Tetragonal Cd3Hg2SeTe4 from first principles

The starting structure is that of CdTe (F-43m), with 2/5 of the Cd replaced by Hg and 1/5 of the Te replaced by Se in one ordered arrangement.

VASP relaxed the cell in PBE, with PBE PAW potentials (Se, Cd, Te, Hg), a 450 eV cutoff, Gaussian smearing of 0.02 eV. That geometry also served for r2SCAN (VASP). A copy was also relaxed with the machine-learned potential PET-OMAD-S+D3(BJ).

Computing times, on virtual CPUs of a shared server
Method | k-points | One run
PBE (VASP) | 5×5×5 | 3.3 min on 1 CPU
r2SCAN (VASP) | 5×5×5 | 7.7 min on 2 CPUs
PET-OMAD-S+D3(BJ) | n/a | under 1 s on 1 CPU
One run is the wall time to compute the 10-atom cell from scratch, at fixed geometry with those k-points, plus any analysis of its bands, orbitals and charges, which differs between methods.

Spin-orbit coupling is left out of the properties listed below, though the crystal holds Hg and Te.

Property | Method and value
Band gap (eV) | PBE gives 0.00, r2SCAN gives 0.23
Formation energy (eV/atom) | PBE gives −0.360, PET-OMAD-S+D3(BJ) gives −0.212
Volume per atom (Å³) | PBE gives 35.16, PET-OMAD-S+D3(BJ) gives 31.90
Bulk modulus (GPa) | PBE gives 36, PET-OMAD-S+D3(BJ) gives 47

It has no band gap in PBE.

At 0 K, PBE finds no imaginary vibration at the zone centre, though PET-OMAD-S+D3(BJ) finds a vibration that is very soft or unstable.

The crystal is tetragonal (I-4m2). Its primitive cell in JSON:
{"lattice_angstrom": [[0.0, -4.6485, 0.0], [-4.6485, 0.0, 0.0], [2.3242, -2.3242, -16.2713]], "species": ["Se", "Cd", "Cd", "Cd", "Te", "Te", "Te", "Te", "Hg", "Hg"], "fractional": [[0.75, 0.75, 0.5], [0.0, 0.0, 0.0], [0.7942, 0.2058, 0.4116], [0.2058, 0.7942, 0.5884], [0.9488, 0.5512, 0.1025], [0.3452, 0.1548, 0.3096], [0.1548, 0.3452, 0.6904], [0.5512, 0.9488, 0.8975], [0.6031, 0.3969, 0.7937], [0.3969, 0.6031, 0.2063]]}